Orthorhombic HfTaSi4 from first principles

This crystal was built from TiTaSi4 (Pmma; itself made from TiSi2 by substitution) by replacing Ti by Hf.

How was it computed?
LDA: plane-wave DFT (VASP), gave the structure
SevenNet-0: machine-learned potential, relaxed for itself

Computing times, on virtual CPUs of a shared server
Method | k-points | One run
LDA (VASP) | 9×9×2 | 4 min on 2 CPUs
r2SCAN (VASP) | 9×9×2 | 14 min on 2 CPUs
SevenNet-0 | n/a | under 1 s on 1 CPU
One run is the wall time to compute the 12-atom cell from scratch, at fixed geometry with those k-points, plus any analysis of its bands, orbitals and charges, which differs between methods.

The density of states is a broadened average over interpolated bands, and can be 20% or more from the value at the Fermi level itself.

What does the calculation predict?
Formation energy (eV/atom): LDA gives −0.496, SevenNet-0 gives −0.506
Volume per atom (Å³): LDA gives 15.06, SevenNet-0 gives 15.75
Bulk modulus (GPa): SevenNet-0 gives 156
Density of states within 0.4 eV of E_F (states/eV per atom): LDA gives 0.38

It has no band gap in LDA, and the states at the Fermi level are mainly Ta d, Hf d and Si p.

What is known of its stability?
At 0 K, SevenNet-0 finds no imaginary vibration in a supercell of 48 atoms.

Where are the atoms?
The crystal is orthorhombic (Pmma). Its primitive cell in extended XYZ format, in Å:
12
Lattice="3.6059 0 0 0 3.5675 0 0 0 14.0452" pbc="T T T"
Si 0.901 1.784 13.235
Si 2.704 1.784 0.81
Si 0.901 1.784 3.443
Si 2.704 1.784 10.602
Si 0.901 0 6.243
Si 2.704 0 7.802
Si 0.901 0 10.612
Si 2.704 0 3.434
Hf 0.901 1.784 8.549
Hf 2.704 1.784 5.496
Ta 0.901 0 1.455
Ta 2.704 0 12.59